Tetragonal Tl5Sb4Bi from first principles

This crystal was modelled from In5Sb4Bi (I-4m2; itself made from InSb by substitution) by replacing In by Tl.

Structure relaxed by PBE in a DFT program. Relaxed separately: the machine-learned potential PET-OMAD-S.

Computing times, on virtual CPUs of a shared Intel Xeon (Granite Rapids) server
Method | k-points | One run
PBE | 7×7×7 | 3.1 min on 2 CPUs
r2SCAN+SOC | 7×7×7 | 9.3 min on 4 CPUs
HSE03 | 4×4×4 | 3.3 min on 8 CPUs
PET-OMAD-S | n/a | under 1 s on 1 CPU
One run is the wall time to compute the 10-atom cell from scratch, at fixed geometry with those k-points, plus any analysis of its bands, orbitals and charges, which differs between methods.

The density of states is a broadened average over interpolated bands, and can be 20% or more from the value at the Fermi level itself.

Property | Method and value
Formation energy (eV/atom) | PBE gives 0.150, PET-OMAD-S gives 0.183
Volume per atom (Å³) | PBE gives 39.99, PET-OMAD-S gives 37.31
Bulk modulus (GPa) | PET-OMAD-S gives 37
Density of states at E_F (states/eV per atom) | PBE gives 0.20
Highest phonon at Γ (cm⁻¹) | PBE gives 129, PET-OMAD-S gives 141

It has no band gap in PBE.

At 0 K, PBE finds no imaginary vibration at the zone centre. In PBE it is unstable against its elements.

Tetragonal, I-4m2 (No. 119), with a = 4.835 Å, c = 34.206 Å
Tl 4e (0, 0, 0.1975), 4e (0, 0, 0.4014), 2a (0, 0, 0)
Sb 4f (0, 1/2, 0.1481), 4f (1/2, 0, 0.0493)
Bi 2d (1/2, 0, 1/4)